Relaxed structures: Re3N

In Re3N, every Re atom was replaced by Nb, Mo or Ta. Each began in the structure of Re3N, and the atoms and the lattice relaxed within its symmetry.

Re3N (P-6m2), relaxed in r2SCAN (our DFT code):
{"group": "P-6m2", "cell": {"a": 2.814, "c": 7.127}, "sites": [["N", "1b", 0, 0, 0.5], ["Re", "1a", 0, 0, 0], ["Re", "2h", "1/3", "2/3", 0.3014]]}

Re3N (P-6m2), relaxed in rMS-RPBEl (VASP):
{"group": "P-6m2", "cell": {"a": 2.808, "c": 7.121}, "sites": [["N", "1b", 0, 0, 0.5], ["Re", "1a", 0, 0, 0], ["Re", "2h", "1/3", "2/3", 0.3003]]}

Re3N (P-6m2), relaxed in r2SCAN+SOC (our DFT code):
{"group": "P-6m2", "cell": {"a": 2.814, "c": 7.127}, "sites": [["N", "1b", 0, 0, 0.5], ["Re", "1a", 0, 0, 0], ["Re", "2h", "1/3", "2/3", 0.3013]]}

Re3N (P-6m2), relaxed in HISS (our DFT code):
{"group": "P-6m2", "cell": {"a": 2.792, "c": 7.053}, "sites": [["N", "1b", 0, 0, 0.5], ["Re", "1a", 0, 0, 0], ["Re", "2h", "1/3", "2/3", 0.3021]]}

Re3N (P-6m2), relaxed in HSE06 (our DFT code):
{"group": "P-6m2", "cell": {"a": 2.804, "c": 7.075}, "sites": [["N", "1b", 0, 0, 0.5], ["Re", "1a", 0, 0, 0], ["Re", "2h", "1/3", "2/3", 0.3021]]}

Re3N (P-6m2), relaxed in optB88-vdW (CP2K):
{"group": "P-6m2", "cell": {"a": 2.831, "c": 7.165}, "sites": [["N", "1b", 0, 0, 0.5], ["Re", "1a", 0, 0, 0], ["Re", "2h", "1/3", "2/3", 0.3014]]}

Nb3N (P-6m2), unstable to distortion according to a learned potential, relaxed in r2SCAN (our DFT code):
{"group": "P-6m2", "cell": {"a": 2.926, "c": 8.055}, "sites": [["N", "1b", 0, 0, 0.5], ["Nb", "1a", 0, 0, 0], ["Nb", "2h", "1/3", "2/3", 0.3216]]}

Nb3N (P-6m2), unstable to distortion according to a learned potential, relaxed in PBEsol (our DFT code):
{"group": "P-6m2", "cell": {"a": 2.902, "c": 7.999}, "sites": [["N", "1b", 0, 0, 0.5], ["Nb", "1a", 0, 0, 0], ["Nb", "2h", "1/3", "2/3", 0.3214]]}

Nb3N (P-6m2), unstable to distortion according to a learned potential, relaxed in rMS-RPBEl (VASP):
{"group": "P-6m2", "cell": {"a": 2.922, "c": 8.045}, "sites": [["N", "1b", 0, 0, 0.5], ["Nb", "1a", 0, 0, 0], ["Nb", "2h", "1/3", "2/3", 0.3214]]}

Nb3N (P-6m2), unstable to distortion according to a learned potential, relaxed in r2SCAN+SOC (our DFT code):
{"group": "P-6m2", "cell": {"a": 2.926, "c": 8.057}, "sites": [["N", "1b", 0, 0, 0.5], ["Nb", "1a", 0, 0, 0], ["Nb", "2h", "1/3", "2/3", 0.3216]]}

Nb3N (P-6m2), unstable to distortion according to a learned potential, relaxed in HISS (our DFT code):
{"group": "P-6m2", "cell": {"a": 2.914, "c": 7.98}, "sites": [["N", "1b", 0, 0, 0.5], ["Nb", "1a", 0, 0, 0], ["Nb", "2h", "1/3", "2/3", 0.3225]]}

Nb3N (P-6m2), unstable to distortion according to a learned potential, relaxed in HSE06 (our DFT code):
{"group": "P-6m2", "cell": {"a": 2.913, "c": 8.016}, "sites": [["N", "1b", 0, 0, 0.5], ["Nb", "1a", 0, 0, 0], ["Nb", "2h", "1/3", "2/3", 0.3225]]}

Nb3N (P-6m2), unstable to distortion according to a learned potential, relaxed in optB88-vdW (CP2K):
{"group": "P-6m2", "cell": {"a": 2.942, "c": 8.116}, "sites": [["N", "1b", 0, 0, 0.5], ["Nb", "1a", 0, 0, 0], ["Nb", "2h", "1/3", "2/3", 0.3211]]}

Mo3N (P-6m2), unstable to distortion according to a learned potential, relaxed in r2SCAN (our DFT code):
{"group": "P-6m2", "cell": {"a": 2.842, "c": 7.462}, "sites": [["Mo", "1a", 0, 0, 0], ["Mo", "2h", "1/3", "2/3", 0.312], ["N", "1b", 0, 0, 0.5]]}

Mo3N (P-6m2), unstable to distortion according to a learned potential, relaxed in PBEsol (our DFT code):
{"group": "P-6m2", "cell": {"a": 2.833, "c": 7.362}, "sites": [["Mo", "1a", 0, 0, 0], ["Mo", "2h", "1/3", "2/3", 0.3108], ["N", "1b", 0, 0, 0.5]]}

Mo3N (P-6m2), unstable to distortion according to a learned potential, relaxed in rMS-RPBEl (VASP):
{"group": "P-6m2", "cell": {"a": 2.85, "c": 7.412}, "sites": [["Mo", "1a", 0, 0, 0], ["Mo", "2h", "1/3", "2/3", 0.3103], ["N", "1b", 0, 0, 0.5]]}

Mo3N (P-6m2), unstable to distortion according to a learned potential, relaxed in r2SCAN+SOC (our DFT code):
{"group": "P-6m2", "cell": {"a": 2.84, "c": 7.474}, "sites": [["Mo", "1a", 0, 0, 0], ["Mo", "2h", "1/3", "2/3", 0.3123], ["N", "1b", 0, 0, 0.5]]}

Mo3N (P-6m2), unstable to distortion according to a learned potential, relaxed in HISS (our DFT code):
{"group": "P-6m2", "cell": {"a": 2.791, "c": 7.573}, "sites": [["Mo", "1a", 0, 0, 0], ["Mo", "2h", "1/3", "2/3", 0.3163], ["N", "1b", 0, 0, 0.5]]}

Mo3N (P-6m2), unstable to distortion according to a learned potential, relaxed in HSE06 (our DFT code):
{"group": "P-6m2", "cell": {"a": 2.807, "c": 7.549}, "sites": [["Mo", "1a", 0, 0, 0], ["Mo", "2h", "1/3", "2/3", 0.3159], ["N", "1b", 0, 0, 0.5]]}

Mo3N (P-6m2), unstable to distortion according to a learned potential, relaxed in optB88-vdW (CP2K):
{"group": "P-6m2", "cell": {"a": 2.875, "c": 7.447}, "sites": [["Mo", "1a", 0, 0, 0], ["Mo", "2h", "1/3", "2/3", 0.3092], ["N", "1b", 0, 0, 0.5]]}

Ta3N (P-6m2), unstable to distortion according to a learned potential, relaxed in r2SCAN (our DFT code):
{"group": "P-6m2", "cell": {"a": 2.922, "c": 7.975}, "sites": [["N", "1b", 0, 0, 0.5], ["Ta", "1a", 0, 0, 0], ["Ta", "2h", "1/3", "2/3", 0.3191]]}

Ta3N (P-6m2), unstable to distortion according to a learned potential, relaxed in PBEsol (our DFT code):
{"group": "P-6m2", "cell": {"a": 2.906, "c": 7.934}, "sites": [["N", "1b", 0, 0, 0.5], ["Ta", "1a", 0, 0, 0], ["Ta", "2h", "1/3", "2/3", 0.319]]}

Ta3N (P-6m2), unstable to distortion according to a learned potential, relaxed in rMS-RPBEl (VASP):
{"group": "P-6m2", "cell": {"a": 2.917, "c": 7.971}, "sites": [["N", "1b", 0, 0, 0.5], ["Ta", "1a", 0, 0, 0], ["Ta", "2h", "1/3", "2/3", 0.3185]]}

Ta3N (P-6m2), unstable to distortion according to a learned potential, relaxed in r2SCAN+SOC (our DFT code):
{"group": "P-6m2", "cell": {"a": 2.923, "c": 7.961}, "sites": [["N", "1b", 0, 0, 0.5], ["Ta", "1a", 0, 0, 0], ["Ta", "2h", "1/3", "2/3", 0.319]]}

Ta3N (P-6m2), unstable to distortion according to a learned potential, relaxed in HISS (our DFT code):
{"group": "P-6m2", "cell": {"a": 2.92, "c": 7.923}, "sites": [["N", "1b", 0, 0, 0.5], ["Ta", "1a", 0, 0, 0], ["Ta", "2h", "1/3", "2/3", 0.3198]]}

Ta3N (P-6m2), unstable to distortion according to a learned potential, relaxed in HSE06 (our DFT code):
{"group": "P-6m2", "cell": {"a": 2.922, "c": 7.955}, "sites": [["N", "1b", 0, 0, 0.5], ["Ta", "1a", 0, 0, 0], ["Ta", "2h", "1/3", "2/3", 0.3198]]}

Ta3N (P-6m2), unstable to distortion according to a learned potential, relaxed in optB88-vdW (CP2K):
{"group": "P-6m2", "cell": {"a": 2.931, "c": 8.008}, "sites": [["N", "1b", 0, 0, 0.5], ["Ta", "1a", 0, 0, 0], ["Ta", "2h", "1/3", "2/3", 0.3192]]}

Nb3N (P-6m2), held on the lattice of Re3N, relaxed in r2SCAN (our DFT code):
{"group": "P-6m2", "cell": {"a": 2.814, "c": 7.127}, "sites": [["N", "1b", 0, 0, 0.5], ["Nb", "1a", 0, 0, 0], ["Nb", "2h", "1/3", "2/3", 0.3106]]}

Nb3N (P-6m2), held on the lattice of Re3N, relaxed in PBEsol (our DFT code):
{"group": "P-6m2", "cell": {"a": 2.804, "c": 7.103}, "sites": [["N", "1b", 0, 0, 0.5], ["Nb", "1a", 0, 0, 0], ["Nb", "2h", "1/3", "2/3", 0.3104]]}

Nb3N (P-6m2), held on the lattice of Re3N, relaxed in rMS-RPBEl (VASP):
{"group": "P-6m2", "cell": {"a": 2.808, "c": 7.121}, "sites": [["N", "1b", 0, 0, 0.5], ["Nb", "1a", 0, 0, 0], ["Nb", "2h", "1/3", "2/3", 0.3104]]}

Nb3N (P-6m2), held on the lattice of Re3N, relaxed in r2SCAN+SOC (our DFT code):
{"group": "P-6m2", "cell": {"a": 2.814, "c": 7.127}, "sites": [["N", "1b", 0, 0, 0.5], ["Nb", "1a", 0, 0, 0], ["Nb", "2h", "1/3", "2/3", 0.3106]]}

Nb3N (P-6m2), held on the lattice of Re3N, relaxed in HISS (our DFT code):
{"group": "P-6m2", "cell": {"a": 2.792, "c": 7.053}, "sites": [["N", "1b", 0, 0, 0.5], ["Nb", "1a", 0, 0, 0], ["Nb", "2h", "1/3", "2/3", 0.3123]]}

Nb3N (P-6m2), held on the lattice of Re3N, relaxed in HSE06 (our DFT code):
{"group": "P-6m2", "cell": {"a": 2.804, "c": 7.075}, "sites": [["N", "1b", 0, 0, 0.5], ["Nb", "1a", 0, 0, 0], ["Nb", "2h", "1/3", "2/3", 0.3114]]}

Nb3N (P-6m2), held on the lattice of Re3N, relaxed in optB88-vdW (CP2K):
{"group": "P-6m2", "cell": {"a": 2.831, "c": 7.165}, "sites": [["N", "1b", 0, 0, 0.5], ["Nb", "1a", 0, 0, 0], ["Nb", "2h", "1/3", "2/3", 0.3094]]}
